Relaxed structures: NbSnS2Se2

Sheets with different numbers of (100) layers were taken from layered NbSnS2Se2, stacked as in the bulk. Indices refer to the conventional cell of the ordered crystal (Cm). Each sheet stands free in vacuum, and its atoms and in-plane lattice relaxed.

NbSnS2Se2 (Cm), relaxed in rev-vdW-DF2 (CP2K):
{"group": "Cm", "cell": {"a": 13.413, "b": 3.669, "c": 6.695, "beta": 119.69}, "sites": [["Nb", "2a", 0.0109, 0.5, 0.5221], ["S", "2a", 0.1212, 0.5, 0.9292], ["S", "2a", 0.3829, 0.5, 0.5253], ["Se", "2a", 0.139, 0, 0.472], ["Se", "2a", 0.3592, 0, 0.0641], ["Sn", "2a", 0.4868, 0.5, 0.9873]]}

A sheet of NbSnS2Se2 (Cm), 1 layer, relaxed in rev-vdW-DF2 (CP2K):
6
Lattice="6.6802 0 0 0 3.6545 0 0 0 16.2126" pbc="T T F"
Se 2.423 0 6.569
S 5.282 1.827 6.63
Sn 0.011 0 7.823
Nb 3.345 1.827 8.363
S 4.43 0 9.552
Se 1.21 1.827 9.664

A sheet of NbSnS2Se2 (Cm), 2 layers, relaxed in rev-vdW-DF2 (CP2K):
12
Lattice="6.689 0 0 0 3.6538 0 0 0 21.9264" pbc="T T F"
Se 2.402 0 6.466
S 5.292 1.827 6.553
Sn 0.007 0 7.767
Nb 3.344 1.827 8.242
S 4.399 0 9.47
Se 1.223 1.827 9.586
Se 5.549 1.827 12.286
S 2.074 0 12.47
Nb 0.088 0 13.731
Sn 3.349 1.827 14.102
S 0.945 1.827 15.253
Se 4.715 0 15.557
